Relaxed structures: AgNiO2

The outermost plane of O on both faces of a (100) film of AgNiO2 was replaced by S or Se. The film has 16 atoms in its cell. They relaxed, at the in-plane lattice that an earlier step gave it.

A (100) film of AgNiO2, about 10 Å thick (on the ordered crystal's own axes), spin-polarized, relaxed in PBEsol:
16
Lattice="2.7812 0 0 0 6.2139 0 0 0 21.8628" pbc="T T F"
O 0 4.534 6.497
Ag 0 2.551 6.984
Ni 1.391 5.594 7.031
O 0 0.545 7.428
O 1.391 5.138 9.04
Ag 1.391 3.083 9.464
Ni 0 0.005 9.602
O 1.391 1.086 10.132
O 1.391 3.909 11.73
Ni 0 4.99 12.261
Ag 1.391 1.912 12.398
O 1.391 6.071 12.823
O 0 4.45 14.435
Ni 1.391 5.615 14.832
Ag 0 2.445 14.878
O 0 0.461 15.366

A (100) film of AgNiO2, about 10 Å thick (on the ordered crystal's own axes), spin-polarized, relaxed in r2SCAN (doubtful):
16
Lattice="2.7812 0 0 0 6.2139 0 0 0 21.8628" pbc="T T F"
O 0 4.654 6.238
Ag 0 2.681 6.827
Ni 1.391 5.691 6.835
O 0 0.653 7.296
O 1.391 5.245 8.81
Ni 0 0.182 9.295
Ag 1.391 3.234 9.425
O 1.391 1.198 9.956
O 1.391 3.797 11.907
Ag 1.391 1.761 12.438
Ni 0 4.813 12.568
O 1.391 5.964 13.052
O 0 4.342 14.566
Ag 0 2.314 15.035
Ni 1.391 5.518 15.028
O 0 0.341 15.625

A (100) film of AgNiO2, about 10 Å thick (on the ordered crystal's own axes), with S for the outermost O, spin-polarized, relaxed in PBEsol:
16
Lattice="2.7812 0 0 0 6.2139 0 0 0 21.8684" pbc="T T F"
S 0 4.639 5.91
Ag 0 2.573 6.987
Ni 1.391 5.786 7.033
O 0 0.645 7.731
O 1.391 5.07 9.047
Ag 1.391 3.023 9.488
Ni 0 6.156 9.642
O 1.391 1.02 10.191
O 1.391 3.975 11.677
Ni 0 5.053 12.226
Ag 1.391 1.972 12.38
O 1.391 6.139 12.821
O 0 4.35 14.137
Ni 1.391 5.423 14.835
Ag 0 2.422 14.881
S 0 0.356 15.958

A (100) film of AgNiO2, about 10 Å thick (on the ordered crystal's own axes), with S for the outermost O, spin-polarized, relaxed in r2SCAN (doubtful):
16
Lattice="2.7812 0 0 0 6.2139 0 0 0 21.8684" pbc="T T F"
S 0 4.812 5.606
Ag 0 2.793 6.796
Ni 1.391 5.937 6.812
O 0 0.835 7.477
O 1.391 5.243 8.744
Ni 0 0.149 9.346
Ag 1.391 3.208 9.418
O 1.391 1.148 10.049
O 1.391 3.847 11.819
Ag 1.391 1.787 12.45
Ni 0 4.846 12.523
O 1.391 5.966 13.124
O 0 4.16 14.391
Ag 0 2.202 15.073
Ni 1.391 5.272 15.057
S 0 0.183 16.262

A (100) film of AgNiO2, about 10 Å thick (on the ordered crystal's own axes), with Se for the outermost O, spin-polarized, relaxed in PBEsol:
16
Lattice="2.7812 0 0 0 6.2139 0 0 0 21.8684" pbc="T T F"
Se 0 4.74 5.603
Ag 0 2.672 6.943
Ni 1.391 5.949 7.028
O 0 0.739 7.75
O 1.391 5.099 9.028
Ag 1.391 3.056 9.479
Ni 0 6.178 9.647
O 1.391 1.048 10.195
O 1.391 3.948 11.673
Ni 0 5.031 12.222
Ag 1.391 1.939 12.389
O 1.391 6.109 12.84
O 0 4.256 14.118
Ni 1.391 5.259 14.841
Ag 0 2.323 14.925
Se 0 0.255 16.265

A (100) film of AgNiO2, about 10 Å thick (on the ordered crystal's own axes), with Se for the outermost O, spin-polarized, relaxed in r2SCAN (doubtful):
16
Lattice="2.7812 0 0 0 6.2139 0 0 0 21.8684" pbc="T T F"
Se 0 4.695 5.193
Ag 0 2.764 6.754
Ni 1.391 5.845 6.873
O 0 0.795 7.455
O 1.391 5.225 8.78
Ni 0 0.149 9.353
Ag 1.391 3.193 9.406
O 1.391 1.156 10.041
O 1.391 3.839 11.827
Ag 1.391 1.802 12.463
Ni 0 4.846 12.515
O 1.391 5.984 13.088
O 0 4.2 14.413
Ni 1.391 5.364 14.995
Ag 0 2.231 15.115
Se 0 0.3 16.676
